Computed properties of CrAl2Mo2C5 (R3m)

CrAl2Mo2C5 was built from WTi2Mo2C5 (R3m; itself made from Ta4WC5 by substitution) by replacing Ti by Al, then replacing W by Cr.

Method
The geometry is from r2SCAN (VASP, 520 eV cutoff) under symmetry constraints. Values from PBEsol (VASP) and the machine-learned potential SevenNet-0 follow a separate relaxation.

Computing times, on virtual CPUs of a shared Intel Xeon server
Method | k-points | One run
r2SCAN (VASP) | 11×11×11 | 5 min on 12 CPUs
PBEsol (VASP) | 11×11×11 | 3.3 min on 8 CPUs
SCAN+rVV10 (VASP) | 11×11×11 | 10 min on 6 CPUs
LAK (VASP) | 11×11×11 | 9.4 min on 8 CPUs
SevenNet-0 | n/a | under 1 s on 1 CPU
One run is the wall time to compute the 10-atom cell from scratch, at fixed geometry with those k-points, plus any analysis of its bands, orbitals and charges, which differs between methods.

A machine-learned potential finds that this structure, once disturbed, distorts and gains at least 13 meV per atom. r2SCAN tends to overstate a metal's moments. The formation energy's elemental references include diamond-cubic C. The density of states is a broadened average over interpolated bands, and can be 20% or more from the value at the Fermi level itself. The spins were started parallel, and another order may lie lower.

Structure
The crystal is trigonal (R3m). Its primitive cell in fractional coordinates:
a, b, c = 3.006, 3.006, 12.609 Å; α, β, γ = 90°, 96.85°, 120°
C 0.1974 0.5987 0.7962
C 0.0019 0.0009 0.0028
C 0.8027 0.4013 0.204
C 0.3938 0.1969 0.5907
C 0.604 0.802 0.4059
Al 0.2003 0.1002 0.3005
Al 0.4083 0.7042 0.1125
Mo 0.6007 0.3004 0.9011
Mo 0.7945 0.8973 0.6918
Cr 0.9963 0.4981 0.4944

Properties
Formation energy (eV/atom): r2SCAN gives 0.152, PBEsol gives 0.180, SevenNet-0 gives 0.133
Spin moment per atom (μB): r2SCAN gives 0.13, PBEsol gives 0.06
Volume per atom (Å³): r2SCAN gives 9.77, PBEsol gives 9.54, SevenNet-0 gives 10.04
Density of states at E_F (states/eV per atom): r2SCAN gives 0.46, PBEsol gives 0.52

It has no band gap in r2SCAN, and the states at the Fermi level are mainly Mo d, Cr d and C p.

Stability
At 0 K, SevenNet-0 finds it unstable, with imaginary vibration at the zone centre (down to 44i cm⁻¹). In r2SCAN it is unstable against its elements.